Monoclinic Ti2WPtSi4 from first principles

The starting structure is that of TiSi (Pnma), with 1/4 of the Ti replaced by Pt and 1/4 of the Ti replaced by W in one ordered arrangement.

How was it computed?
VASP relaxed the cell in PBE, with PBE PAW potentials (Si, Ti_sv, W_sv, Pt), a 450 eV cutoff, Gaussian smearing of 0.1 eV. A copy was also relaxed with the machine-learned potential PET-OMat-S.

Computing times, on virtual CPUs of a shared server
Method | k-points | One run
PBE (VASP) | 8×10×6 | 3.6 min on 2 CPUs
r2SCAN (VASP) | 8×10×6 | 1.7 min on 12 CPUs
PET-OMat-S | n/a | under 1 s on 1 CPU
One run is the wall time to compute the 8-atom cell from scratch, at fixed geometry with those k-points, plus any analysis of its bands, orbitals and charges, which differs between methods.

A machine-learned potential finds that this structure, once disturbed, distorts and gains at least 50 meV per atom. The density of states is a broadened average over interpolated bands, and can be 20% or more from the value at the Fermi level itself.

Where are the atoms?
data_Ti2WPtSi4
_symmetry_space_group_name_H-M 'Pm'
_symmetry_Int_Tables_number 6
_cell_length_a 4.847
_cell_length_b 3.655
_cell_length_c 6.901
_cell_angle_alpha 90
_cell_angle_beta 99.39
_cell_angle_gamma 90
loop_
_atom_site_label
_atom_site_fract_x
_atom_site_fract_y
_atom_site_fract_z
Si1 0.8242 0.5 0.5341
Si2 0.2568 0 0.4716
Si3 0.3166 0 0.9677
Si4 0.6584 0.5 0.025
Ti1 0.8052 0 0.8002
Ti2 0.1579 0.5 0.1961
W1 0.6839 0 0.2846
Pt1 0.2968 0.5 0.7207

What does the calculation predict?
Formation energy (eV/atom): PBE gives −0.424, PET-OMat-S gives −0.422
Volume per atom (Å³): PBE gives 15.08, PET-OMat-S gives 15.01
Bulk modulus (GPa): PET-OMat-S gives 156
Density of states at E_F (states/eV per atom): PBE gives 0.43

It has no band gap in PBE.

What is known of its stability?
At 0 K, PET-OMat-S finds it unstable, with imaginary vibration in a supercell of 64 atoms (down to 56i cm⁻¹).